MnAuCoGe (F-43m)

This crystal was modelled from MnRhCoGe (F-43m) by replacing Rh by Au.

Our DFT code relaxed the cell in r2SCAN, with our DFT code's soft PAW datasets, plane waves to 500 eV, Gaussian smearing of 0.1 eV. A copy was also relaxed with the hybrid HSE06 (our DFT code) and PBEsol (our DFT code).

Computing times, on virtual CPUs of a shared AMD EPYC server
Method | k-points | One run
r2SCAN (our DFT code) | 10×10×10 | 60 s on 1 CPU
r2SCAN (VASP) | 10×10×10 | not given
PBEsol (our DFT code) | 10×10×10 | 31 s on 1 CPU
r2SCAN+SOC (VASP) | 10×10×10 | not given
r2SCAN (our DFT code, second run) | 10×10×10 | 30 s on 1 CPU
r2SCAN-L (VASP) | 10×10×10 | not given
HSE06 (our DFT code) | 8×8×8 | 43 s on 6 CPUs
RPA@PBEsol (VASP) | n/a | not given
PBEsol+DMFT (w2dynamics) | 16×16×16 | not given
One run is the wall time to compute the 4-atom cell from scratch, at fixed geometry with those k-points, plus any analysis of its bands, orbitals and charges, which differs between methods. The RPA's time for a cell covers about twenty starts of its program, on the primitive cell and several k-meshes, which count as one run. DMFT's k-points and times are for primitive cells, which can have fewer atoms, and one run covers its bands and all the iterations of its loop.

A machine-learned potential finds that this structure, once disturbed, distorts and gains at least 80 meV per atom. r2SCAN tends to overstate a metal's moments. The formation energy's elemental references include antiferromagnetic fcc Mn. HSE06 tends to make a metal's bands too wide and its moments too large, so a GGA is often nearer to measurement. The density of states is a broadened average over interpolated bands, and can be 20% or more from the value at the Fermi level itself. Bulk MnAuCoGe was computed with parallel spins. At its relaxed geometry under PBEsol, one antiparallel start ends within 15 meV per magnetic atom, so the true order is left open. That test may not hold for r2SCAN, which finds much larger moments.

Property | r2SCAN | HSE06 | PBEsol
Formation energy (eV/atom) | 0.027 | −0.166 | 0.156
Spin moment per atom (μB) | 1.55 | 1.62 | 1.20
Volume per atom (Å³) | 14.97 | 15.47 | 13.91
Density of states at E_F (states/eV per atom) | 0.36 | 0.18 | 0.94
Highest phonon at Γ (cm⁻¹) | n/a | 200 | 205

It has no band gap in r2SCAN. It has none in HSE06 either. Dynamical mean-field theory (PBEsol+DMFT in w2dynamics; U = 7.3 eV and J = 0.88 eV on Co d; U = 6 eV and J = 0.76 eV on Mn d) describes the paramagnet at 600 K. Such results depend on U and J. The paramagnet is a bad metal, in which d electrons of Mn scatter too strongly to form quasiparticles, so it has no mass enhancement. It has unscreened d moments of up to 3.8 μB.

At 0 K, r2SCAN finds almost no stiffness against one strain, though HSE06 finds no imaginary vibration at the zone centre. In r2SCAN it is unstable against its elements. The RPA's numerical error is about 5 meV per atom in a crystal with a clear gap and 15 in one without (40 in a magnetic metal), or at times three times that, so it doesn't resolve smaller differences. Its formation energies count from magnetic elements whose own energies can be 0.1 to 0.2 eV per atom off. In RPA@PBEsol (VASP), at the r2SCAN geometry and so with some strain energy, this crystal's formation energy from the elements is 0.096 eV/atom.

data_MnAuCoGe
_symmetry_space_group_name_H-M 'F-43m'
_symmetry_Int_Tables_number 216
_cell_length_a 6.21
_cell_length_b 6.21
_cell_length_c 6.21
_cell_angle_alpha 90
_cell_angle_beta 90
_cell_angle_gamma 90
loop_
_atom_site_label
_atom_site_fract_x
_atom_site_fract_y
_atom_site_fract_z
Mn1 0 0 0
Co1 0.25 0.25 0.25
Ge1 0 0 0.5
Au1 0.25 0.25 0.75